Relaxed structures: ZrTiSeS5

Sheets with different numbers of (001) layers were taken from layered ZrTiSeS5, stacked as in the bulk. Indices refer to the conventional cell of the ordered crystal (Pm). Each sheet stands free in vacuum, and its atoms and in-plane lattice relaxed.

A sheet of ZrTiSeS5 (Pm), 1 layer, relaxed in PBE+D3(BJ) (GPAW):
8
Lattice="4.9941 0 0 0 3.5216 0 0 0 19.0507" pbc="T T F"
Se 2.196 1.761 6.457
S 4.382 1.761 6.827
Ti 3.262 0 8.172
S 0.776 0 9.032
S 3.254 1.761 9.936
Zr 0.762 1.761 10.909
S 1.812 0 12.493
S 4.713 0 12.504

A sheet of ZrTiSeS5 (Pm), 2 layers, relaxed in PBE+D3(BJ) (GPAW):
16
Lattice="4.9861 0 0 0 3.5194 0 0 0 27.9819" pbc="T T F"
Se 2.174 1.76 6.436
S 4.36 1.76 6.81
Ti 3.239 0 8.153
S 0.754 0 9.014
S 3.232 1.76 9.919
Zr 0.744 1.76 10.893
S 1.842 0 12.419
S 4.739 0 12.538
Se 1.229 1.76 15.441
S 3.422 1.76 15.756
Ti 2.316 0 17.12
S 4.815 0 17.979
S 2.306 1.76 18.884
Zr 4.803 1.76 19.856
S 0.868 0 21.44
S 3.762 0 21.453
